Relaxed structures: LaTa3O9

A uniaxial stress strained LaTa3O9 along [001]. Positive strain is tensile. Indices refer to the conventional cell of the ordered crystal (C2/m). The atoms and the rest of the lattice relaxed, so that the only stress is the imposed one.

LaTa3O9 (C2/m), -1.6% uniaxial strain along [001], relaxed in PBEsol (VASP):
{"group": "C2/m", "cell": {"a": 16.591, "b": 5.563, "c": 9.518, "beta": 124.12}, "sites": [["La", "4i", 0.1681, 0, 0.501], ["O", "2b", 0, 0.5, 0], ["O", "2c", 0, 0, 0.5], ["O", "4i", 0.1641, 0, 0.9974], ["O", "4i", 0.1752, 0.5, 0.5013], ["O", "8j", 0.0121, 0.2396, 0.2693], ["O", "8j", 0.163, 0.2407, 0.7331], ["O", "8j", 0.1764, 0.2507, 0.2736], ["Ta", "4i", 0.0792, 0.5, 0.2419], ["Ta", "4i", 0.0819, 0, 0.7524], ["Ta", "4i", 0.249, 0.5, 0.7629]]}

LaTa3O9 (C2/m), -0.8% uniaxial strain along [001], relaxed in PBEsol (VASP):
{"group": "C2/m", "cell": {"a": 16.616, "b": 5.552, "c": 9.595, "beta": 124.59}, "sites": [["La", "4i", 0.1682, 0.5, 0.0009], ["O", "2b", 0, 0.5, 0], ["O", "2c", 0, 0, 0.5], ["O", "4i", 0.1649, 0.5, 0.4969], ["O", "4i", 0.1756, 0, 0.0007], ["O", "8j", 0.0109, 0.2601, 0.7691], ["O", "8j", 0.1638, 0.2594, 0.2321], ["O", "8j", 0.1751, 0.2499, 0.7728], ["Ta", "4i", 0.0779, 0, 0.7415], ["Ta", "4i", 0.0831, 0.5, 0.2518], ["Ta", "4i", 0.2494, 0.5, 0.7364]]}

LaTa3O9 (C2/m), +0.8% uniaxial strain along [001], relaxed in PBEsol (VASP):
{"group": "C2/m", "cell": {"a": 16.67, "b": 5.53, "c": 9.75, "beta": 125.5}, "sites": [["La", "4i", 0.1685, 0, 0.5008], ["O", "2b", 0, 0.5, 0], ["O", "2c", 0, 0, 0.5], ["O", "4i", 0.1658, 0, 0.9961], ["O", "4i", 0.1759, 0.5, 0.4996], ["O", "8j", 0.0088, 0.2404, 0.2688], ["O", "8j", 0.1656, 0.2404, 0.7311], ["O", "8j", 0.1729, 0.2492, 0.2716], ["Ta", "4i", 0.0755, 0.5, 0.2408], ["Ta", "4i", 0.0854, 0, 0.7509], ["Ta", "4i", 0.2463, 0, 0.2349]]}

LaTa3O9 (C2/m), +1.6% uniaxial strain along [001], relaxed in PBEsol (VASP):
{"group": "C2/m", "cell": {"a": 16.697, "b": 5.519, "c": 9.828, "beta": 125.95}, "sites": [["La", "4i", 0.1686, 0, 0.5007], ["O", "2b", 0, 0.5, 0], ["O", "2c", 0, 0, 0.5], ["O", "4i", 0.1661, 0, 0.9958], ["O", "4i", 0.1761, 0.5, 0.499], ["O", "8j", 0.0079, 0.2406, 0.2687], ["O", "8j", 0.1664, 0.2404, 0.7307], ["O", "8j", 0.1719, 0.2488, 0.271], ["Ta", "4i", 0.0744, 0.5, 0.2403], ["Ta", "4i", 0.0863, 0, 0.7504], ["Ta", "4i", 0.2449, 0, 0.2339]]}

LaTa3O9 (C2/m), +1.6% uniaxial strain along [001], other dimensions held, relaxed in PBEsol (VASP):
{"group": "C2/m", "cell": {"a": 16.731, "b": 5.541, "c": 9.828, "beta": 125.48}, "sites": [["La", "4i", 0.169, 0, 0.5009], ["O", "2b", 0, 0.5, 0], ["O", "2c", 0, 0, 0.5], ["O", "4i", 0.166, 0, 0.9958], ["O", "4i", 0.1762, 0.5, 0.4989], ["O", "8j", 0.0086, 0.2405, 0.2683], ["O", "8j", 0.1658, 0.2406, 0.7313], ["O", "8j", 0.1728, 0.249, 0.2711], ["Ta", "4i", 0.0753, 0.5, 0.2403], ["Ta", "4i", 0.0853, 0, 0.7503], ["Ta", "4i", 0.2456, 0, 0.2333]]}
